Relaxed structures: WMo2Al

One point defect at a time was put into WMo2Al: Mo-on-Al antisite; Mo vacancy; O interstitial. The perfect cell has 32 atoms. Its lattice was held, and the atoms relaxed.

A neutral Mo-on-Al antisite in WMo2Al (P42/mmc), 32-atom cell, relaxed in r2SCAN:
{"group": "Immm", "cell": {"a": 9.869, "b": 9.869, "c": 9.994}, "sites": [["Al", "2b", 0, 0.5, 0.5], ["Al", "2c", 0, 0, 0.5], ["Al", "2d", 0, 0.5, 0], ["Al", "8k", 0.25, 0.25, 0.25], ["Mo", "2a", 0, 0, 0], ["Mo", "8l", 0, 0.125, 0.2517], ["Mo", "8l", 0, 0.3748, 0.2479], ["Mo", "8n", 0.1253, 0.2515, 0], ["Mo", "8n", 0.1258, 0.2522, 0.5], ["W", "8m", 0.2479, 0, 0.3744], ["W", "8m", 0.2482, 0.5, 0.3752]]}

A neutral Mo-on-Al antisite in WMo2Al (P42/mmc), 32-atom cell, relaxed in PBEsol:
{"group": "Immm", "cell": {"a": 9.823, "b": 9.823, "c": 9.947}, "sites": [["Al", "2b", 0, 0.5, 0.5], ["Al", "2c", 0, 0, 0.5], ["Al", "2d", 0, 0.5, 0], ["Al", "8k", 0.25, 0.25, 0.25], ["Mo", "2a", 0, 0, 0], ["Mo", "8l", 0, 0.125, 0.2514], ["Mo", "8l", 0, 0.3748, 0.248], ["Mo", "8n", 0.1253, 0.2512, 0], ["Mo", "8n", 0.1256, 0.2521, 0.5], ["W", "8m", 0.248, 0, 0.3745], ["W", "8m", 0.2486, 0.5, 0.3752]]}

A neutral Mo vacancy in WMo2Al (P42/mmc), 32-atom cell, relaxed in r2SCAN:
{"group": "Imm2", "cell": {"a": 9.869, "b": 9.994, "c": 9.869}, "sites": [["Al", "4c", 0.2444, 0, 0.4948], ["Al", "4c", 0.2474, 0, 0.9978], ["Al", "4d", 0, 0.2452, 0.2541], ["Al", "4d", 0, 0.2478, 0.7523], ["Mo", "2a", 0, 0, 0.1359], ["Mo", "2a", 0, 0, 0.618], ["Mo", "2a", 0, 0, 0.8748], ["Mo", "2b", 0, 0.5, 0.1244], ["Mo", "2b", 0, 0.5, 0.3744], ["Mo", "2b", 0, 0.5, 0.6252], ["Mo", "2b", 0, 0.5, 0.8753], ["Mo", "8e", 0.1246, 0.2539, 0.5042], ["Mo", "8e", 0.1251, 0.2513, 0.0009], ["W", "8e", 0.2464, 0.3751, 0.7459], ["W", "8e", 0.2488, 0.3752, 0.2487]]}

A neutral Mo vacancy in WMo2Al (P42/mmc), 32-atom cell, relaxed in PBEsol:
{"group": "Imm2", "cell": {"a": 9.823, "b": 9.947, "c": 9.823}, "sites": [["Al", "4c", 0.2435, 0, 0.4945], ["Al", "4c", 0.2474, 0, 0.9977], ["Al", "4d", 0, 0.2442, 0.2547], ["Al", "4d", 0, 0.2478, 0.7523], ["Mo", "2a", 0, 0, 0.1352], ["Mo", "2a", 0, 0, 0.6183], ["Mo", "2a", 0, 0, 0.8749], ["Mo", "2b", 0, 0.5, 0.1244], ["Mo", "2b", 0, 0.5, 0.3742], ["Mo", "2b", 0, 0.5, 0.6251], ["Mo", "2b", 0, 0.5, 0.8755], ["Mo", "8e", 0.1247, 0.2539, 0.5041], ["Mo", "8e", 0.1251, 0.2514, 0.0011], ["W", "8e", 0.2464, 0.3751, 0.746], ["W", "8e", 0.2487, 0.3751, 0.2486]]}

A neutral O interstitial in WMo2Al (P42/mmc), 32-atom cell, relaxed in r2SCAN:
33
Lattice="4.9345 4.9345 4.9968 -4.9345 4.9345 -4.9968 -4.9345 -4.9345 4.9968" pbc="T T T"
Mo -3.702 2.472 -2.491
Mo -6.154 2.522 -2.44
O -3.219 5.818 -1.619
Mo -7.4 1.258 -0.005
Mo -2.465 1.256 0.013
Al -4.934 2.494 0.015
Al -0.002 2.49 0.007
Al 0.005 7.425 0.009
Mo -2.444 3.701 0.069
Mo -2.399 6.19 0.163
W -0.051 0 1.223
W -4.893 0.044 1.255
W -0.023 5 1.255
Al -7.257 -0.161 2.321
Mo 1.211 2.596 2.438
Mo -6.152 -2.491 2.53
Mo -3.691 -2.433 2.529
Al -2.467 0.035 2.523
Mo -6.139 2.531 2.494
Mo -3.706 2.489 2.506
Mo -1.233 2.512 2.498
Al -2.478 4.963 2.529
Al 2.461 4.957 2.52
W -0.062 -0.012 3.746
W -4.909 0.014 3.762
W -0.01 4.972 3.754
Mo -2.497 -1.213 5.035
Mo -2.477 1.25 5.018
Al -0.029 2.526 5.048
Mo -2.483 3.713 4.958
Mo 2.477 3.731 5.032
W -0.015 0.016 6.254
W -0.004 0.019 8.746

A neutral O interstitial in WMo2Al (P42/mmc), 32-atom cell, relaxed in PBEsol:
33
Lattice="4.9116 4.9116 4.9734 -4.9116 4.9116 -4.9734 -4.9116 -4.9116 4.9734" pbc="T T T"
Mo -3.683 2.464 -2.478
Mo -6.126 2.506 -2.43
O -3.231 5.815 -1.589
Mo -2.453 1.248 0.012
Mo -7.365 1.251 -0.001
Al -4.911 2.477 0.017
Al -0.003 2.478 0
Mo -2.433 3.682 0.067
Mo -2.378 6.159 0.167
W -4.872 0.041 1.248
W -0.047 0.001 1.218
W -0.018 4.975 1.249
Al -7.232 -0.148 2.323
Mo 1.21 2.588 2.413
Mo -6.124 -2.476 2.515
Mo -3.673 -2.424 2.514
Al -2.46 0.032 2.506
Mo -6.11 2.518 2.482
Mo -3.686 2.476 2.494
Mo -1.228 2.496 2.485
Al -2.464 4.936 2.521
Al 2.453 4.939 2.506
W -4.891 0.016 3.742
W -0.071 -0.022 3.729
W -0.008 4.946 3.736
Mo -2.469 3.696 4.938
Mo -2.485 -1.208 5.008
Mo -2.464 1.244 4.992
Al -4.901 2.481 4.983
Al -0.025 2.51 5.019
Mo 2.467 3.711 5.004
W -0.012 0.015 6.224
W -0.003 0.019 8.705
